Relaxed structures: HfZrAl

In HfZrAl, every Al atom was replaced by Si, Zn or Ga. Each began in the structure of HfZrAl, and the atoms and the lattice relaxed within its symmetry.

HfZrAl (P63/mmc), relaxed in r2SCAN+rVV10 (VASP):
{"group": "P6_3/mmc", "cell": {"a": 4.842, "c": 5.902}, "sites": [["Al", "2d", "1/3", "2/3", 0.75], ["Hf", "2c", "1/3", "2/3", 0.25], ["Zr", "2a", 0, 0, 0]]}

HfZrSi (P63/mmc), relaxed in PBEsol (our DFT code):
{"group": "P6_3/mmc", "cell": {"a": 4.719, "c": 5.625}, "sites": [["Hf", "2c", "1/3", "2/3", 0.25], ["Si", "2d", "1/3", "2/3", 0.75], ["Zr", "2a", 0, 0, 0]]}

HfZrSi (P63/mmc), relaxed in BEEF-vdW (VASP):
{"group": "P6_3/mmc", "cell": {"a": 4.764, "c": 5.7}, "sites": [["Hf", "2c", "1/3", "2/3", 0.25], ["Si", "2d", "1/3", "2/3", 0.75], ["Zr", "2a", 0, 0, 0]]}

HfZrSi (P63/mmc), relaxed in r2SCAN+rVV10 (VASP):
{"group": "P6_3/mmc", "cell": {"a": 4.738, "c": 5.669}, "sites": [["Hf", "2c", "1/3", "2/3", 0.25], ["Si", "2d", "1/3", "2/3", 0.75], ["Zr", "2a", 0, 0, 0]]}

HfZrSi (P63/mmc), relaxed in HSE06 (our DFT code):
{"group": "P6_3/mmc", "cell": {"a": 4.75, "c": 5.678}, "sites": [["Hf", "2c", "1/3", "2/3", 0.25], ["Si", "2d", "1/3", "2/3", 0.75], ["Zr", "2a", 0, 0, 0]]}

HfZrZn (P63/mmc), relaxed in PBEsol (our DFT code):
{"group": "P6_3/mmc", "cell": {"a": 4.75, "c": 5.826}, "sites": [["Hf", "2c", "1/3", "2/3", 0.25], ["Zn", "2d", "1/3", "2/3", 0.75], ["Zr", "2a", 0, 0, 0]]}

HfZrZn (P63/mmc), relaxed in BEEF-vdW (VASP):
{"group": "P6_3/mmc", "cell": {"a": 4.823, "c": 5.939}, "sites": [["Hf", "2c", "1/3", "2/3", 0.25], ["Zn", "2d", "1/3", "2/3", 0.75], ["Zr", "2a", 0, 0, 0]]}

HfZrZn (P63/mmc), relaxed in r2SCAN+rVV10 (VASP):
{"group": "P6_3/mmc", "cell": {"a": 4.779, "c": 5.871}, "sites": [["Hf", "2c", "1/3", "2/3", 0.25], ["Zn", "2d", "1/3", "2/3", 0.75], ["Zr", "2a", 0, 0, 0]]}

HfZrZn (P63/mmc), relaxed in HSE06 (our DFT code):
{"group": "P6_3/mmc", "cell": {"a": 4.813, "c": 5.972}, "sites": [["Hf", "2c", "1/3", "2/3", 0.25], ["Zn", "2d", "1/3", "2/3", 0.75], ["Zr", "2a", 0, 0, 0]]}

HfZrGa (P63/mmc), relaxed in PBEsol (our DFT code):
{"group": "P6_3/mmc", "cell": {"a": 4.783, "c": 5.758}, "sites": [["Ga", "2d", "1/3", "2/3", 0.75], ["Hf", "2c", "1/3", "2/3", 0.25], ["Zr", "2a", 0, 0, 0]]}

HfZrGa (P63/mmc), relaxed in LDA (VASP):
{"group": "P6_3/mmc", "cell": {"a": 4.741, "c": 5.694}, "sites": [["Ga", "2d", "1/3", "2/3", 0.75], ["Hf", "2c", "1/3", "2/3", 0.25], ["Zr", "2a", 0, 0, 0]]}

HfZrGa (P63/mmc), relaxed in BEEF-vdW (VASP):
{"group": "P6_3/mmc", "cell": {"a": 4.845, "c": 5.857}, "sites": [["Ga", "2d", "1/3", "2/3", 0.75], ["Hf", "2c", "1/3", "2/3", 0.25], ["Zr", "2a", 0, 0, 0]]}

HfZrGa (P63/mmc), relaxed in r2SCAN+rVV10 (VASP):
{"group": "P6_3/mmc", "cell": {"a": 4.799, "c": 5.813}, "sites": [["Ga", "2d", "1/3", "2/3", 0.75], ["Hf", "2c", "1/3", "2/3", 0.25], ["Zr", "2a", 0, 0, 0]]}

HfZrGa (P63/mmc), relaxed in HSE06 (our DFT code):
{"group": "P6_3/mmc", "cell": {"a": 4.827, "c": 5.85}, "sites": [["Ga", "2d", "1/3", "2/3", 0.75], ["Hf", "2c", "1/3", "2/3", 0.25], ["Zr", "2a", 0, 0, 0]]}

HfZrZn (P63/mmc), held on the lattice of HfZrAl, relaxed in r2SCAN (our DFT code):
{"group": "P6_3/mmc", "cell": {"a": 4.857, "c": 5.917}, "sites": [["Hf", "2c", "1/3", "2/3", 0.25], ["Zn", "2d", "1/3", "2/3", 0.75], ["Zr", "2a", 0, 0, 0]]}

HfZrZn (P63/mmc), held on the lattice of HfZrAl, relaxed in PBEsol (our DFT code):
{"group": "P6_3/mmc", "cell": {"a": 4.823, "c": 5.847}, "sites": [["Hf", "2c", "1/3", "2/3", 0.25], ["Zn", "2d", "1/3", "2/3", 0.75], ["Zr", "2a", 0, 0, 0]]}

HfZrZn (P63/mmc), held on the lattice of HfZrAl, relaxed in BEEF-vdW (VASP):
{"group": "P6_3/mmc", "cell": {"a": 4.871, "c": 5.927}, "sites": [["Hf", "2c", "1/3", "2/3", 0.25], ["Zn", "2d", "1/3", "2/3", 0.75], ["Zr", "2a", 0, 0, 0]]}

HfZrZn (P63/mmc), held on the lattice of HfZrAl, relaxed in r2SCAN+rVV10 (VASP):
{"group": "P6_3/mmc", "cell": {"a": 4.842, "c": 5.902}, "sites": [["Hf", "2c", "1/3", "2/3", 0.25], ["Zn", "2d", "1/3", "2/3", 0.75], ["Zr", "2a", 0, 0, 0]]}

HfZrZn (P63/mmc), held on the lattice of HfZrAl, relaxed in HSE06 (our DFT code):
{"group": "P6_3/mmc", "cell": {"a": 4.854, "c": 5.942}, "sites": [["Hf", "2c", "1/3", "2/3", 0.25], ["Zn", "2d", "1/3", "2/3", 0.75], ["Zr", "2a", 0, 0, 0]]}
